Relaxed structures: GaS

A uniaxial stress strained a sheet of GaS along a shortest lattice vector. Positive strain is tensile. The atoms and the rest of the lattice relaxed, so that the only stress is the imposed one.

A sheet of GaS, -1.6% uniaxial strain along a shortest lattice vector, relaxed in PBEsol (Quantum ESPRESSO):
4
Lattice="3.5154 0 0 -1.7577 3.1067 0 0 0 17.6407" pbc="T T F"
S 1.758 1.059 6.507
Ga 0 0.011 7.604
Ga 1.758 3.096 10.037
S 0 2.048 11.133

A sheet of GaS, -0.8% uniaxial strain along a shortest lattice vector, relaxed in PBEsol (Quantum ESPRESSO):
4
Lattice="3.5439 0 0 -1.772 3.1006 0 0 0 17.6407" pbc="T T F"
S 1.772 1.045 6.512
Ga 0 0.006 7.604
Ga 1.772 3.095 10.037
S 0 2.055 11.128

A sheet of GaS, +0.8% uniaxial strain along a shortest lattice vector, relaxed in PBEsol (Quantum ESPRESSO):
4
Lattice="3.6011 0 0 -1.8006 3.0872 0 0 0 17.6407" pbc="T T F"
S 1.801 1.017 6.523
Ga 1.801 3.081 7.604
Ga 0 0.006 10.037
S 0 2.07 11.118

A sheet of GaS, +1.6% uniaxial strain along a shortest lattice vector, relaxed in PBEsol (Quantum ESPRESSO):
4
Lattice="3.6297 0 0 -1.8148 3.0808 0 0 0 17.6407" pbc="T T F"
S 1.815 1.002 6.528
Ga 1.815 3.068 7.604
Ga 0 0.013 10.037
S 0 2.078 11.113

A sheet of GaS, +1.6% uniaxial strain along a shortest lattice vector, other dimensions held, relaxed in PBEsol (Quantum ESPRESSO):
4
Lattice="3.6297 0 0 -1.8148 3.0939 0 0 0 17.6407" pbc="T T F"
S 1.815 1.012 6.532
Ga 1.815 3.084 7.604
Ga 0 0.01 10.037
S 0 2.082 11.109
